Relaxed structures: W2Mo3S3Se7

Sheets with different numbers of layers were taken from layered W2Mo3S3Se7, stacked as in the bulk. Each sheet stands free in vacuum, and its atoms and in-plane lattice relaxed.

W2Mo3S3Se7 (Cm), relaxed in rVV10:
{"group": "Cm", "cell": {"a": 13.07, "b": 3.316, "c": 14.931, "beta": 107.92}, "sites": [["Mo", "2a", 0.0669, 0, 0.133], ["Mo", "2a", 0.1686, 0.5, 0.336], ["Mo", "2a", 0.3679, 0.5, 0.7318], ["S", "2a", 0.0433, 0, 0.8515], ["S", "2a", 0.2247, 0, 0.6806], ["S", "2a", 0.3463, 0.5, 0.4536], ["Se", "2a", 0.0122, 0, 0.2842], ["Se", "2a", 0.1113, 0.5, 0.4864], ["Se", "2a", 0.1545, 0.5, 0.0476], ["Se", "2a", 0.2574, 0, 0.2519], ["Se", "2a", 0.3051, 0.5, 0.879], ["Se", "2a", 0.4104, 0, 0.0819], ["Se", "2a", 0.4623, 0, 0.6508], ["W", "2a", 0.2699, 0, 0.5351], ["W", "2a", 0.4636, 0, 0.9302]]}

A sheet of W2Mo3S3Se7 (Cm), 1 layer, relaxed in r2SCAN+D3(BJ):
15
Lattice="14.2057 0.0001 0 -0.3747 3.2412 0 0 0 16.5133" pbc="T T F"
Se 1.918 0.222 6.546
Se 7.423 0.858 6.554
Se 13.1 1.515 6.578
Se 10.086 2.808 6.576
S 4.486 2.161 6.766
Mo 9.311 1.077 8.232
W 0.785 1.733 8.233
Mo 11.968 3.026 8.249
Mo 3.754 0.434 8.273
W 6.33 2.374 8.263
S 1.873 0.217 9.752
S 7.459 0.862 9.757
Se 13.117 1.517 9.916
Se 10.067 2.806 9.906
Se 4.485 2.161 9.98

A sheet of W2Mo3S3Se7 (Cm), 1 layer, relaxed in rVV10:
15
Lattice="14.4038 -0.0002 0 -0.38 3.287 0 0 0 16.5133" pbc="T T F"
Se 1.946 0.225 6.512
Se 7.526 0.87 6.521
Se 13.282 1.536 6.547
Se 10.226 2.848 6.545
S 4.548 2.191 6.748
Mo 9.44 1.091 8.232
W 0.797 1.758 8.234
Mo 12.135 3.068 8.25
Mo 3.807 0.44 8.274
W 6.417 2.407 8.265
S 1.9 0.22 9.773
S 7.563 0.874 9.779
Se 13.3 1.538 9.949
Se 10.206 2.845 9.937
Se 4.546 2.191 10.015

A sheet of W2Mo3S3Se7 (Cm), 2 layers, relaxed in r2SCAN+D3(BJ):
30
Lattice="14.2027 0 0 -0.3747 3.2409 0 0 0 22.9886" pbc="T T F"
Se 1.923 0.222 6.55
Se 7.416 0.857 6.57
Se 13.101 1.515 6.575
Se 10.079 2.807 6.578
S 4.488 2.161 6.779
Mo 9.309 1.076 8.238
W 0.787 1.733 8.235
Mo 11.966 3.026 8.243
Mo 3.753 0.434 8.283
W 6.327 2.374 8.282
S 1.872 0.216 9.758
S 7.462 0.863 9.773
Se 13.114 1.516 9.909
Se 10.071 2.806 9.905
Se 4.475 2.16 9.994
Se 0.864 1.742 13.007
Se 6.383 2.38 13.023
Se 9.401 1.087 13.061
Se 12.036 3.034 13.058
S 3.809 0.44 13.222
W 0.109 0.013 14.697
W 5.651 0.653 14.724
Mo 11.286 1.305 14.728
Mo 2.702 1.954 14.729
Mo 8.257 2.597 14.715
S 0.825 1.737 16.213
S 6.397 2.382 16.225
Se 3.804 0.44 16.437
Se 9.387 1.085 16.39
Se 12.069 3.037 16.39

A sheet of W2Mo3S3Se7 (Cm), 2 layers, relaxed in rVV10:
30
Lattice="14.4177 -0.0003 0 -0.3804 3.2905 0 0 0 22.9886" pbc="T T F"
Se 1.955 0.226 6.5
Se 7.524 0.87 6.522
Se 13.299 1.538 6.526
Se 10.229 2.85 6.529
S 4.555 2.194 6.747
Mo 9.447 1.092 8.22
W 0.801 1.76 8.217
Mo 12.146 3.072 8.224
Mo 3.81 0.44 8.269
W 6.42 2.409 8.269
S 1.899 0.22 9.762
S 7.574 0.876 9.778
Se 13.312 1.539 9.922
Se 10.222 2.849 9.918
Se 4.54 2.192 10.016
Se 9.543 1.103 13.05
Se 0.881 1.769 12.988
Se 6.481 2.417 13.006
Se 12.219 3.08 13.047
S 3.868 0.447 13.218
W 0.114 0.013 14.714
W 5.736 0.663 14.741
Mo 11.457 1.325 14.749
Mo 2.744 1.985 14.746
Mo 8.381 2.636 14.735
S 0.841 1.764 16.249
S 6.492 2.418 16.263
Se 9.529 1.102 16.441
Se 12.255 3.084 16.44
Se 3.861 0.446 16.487
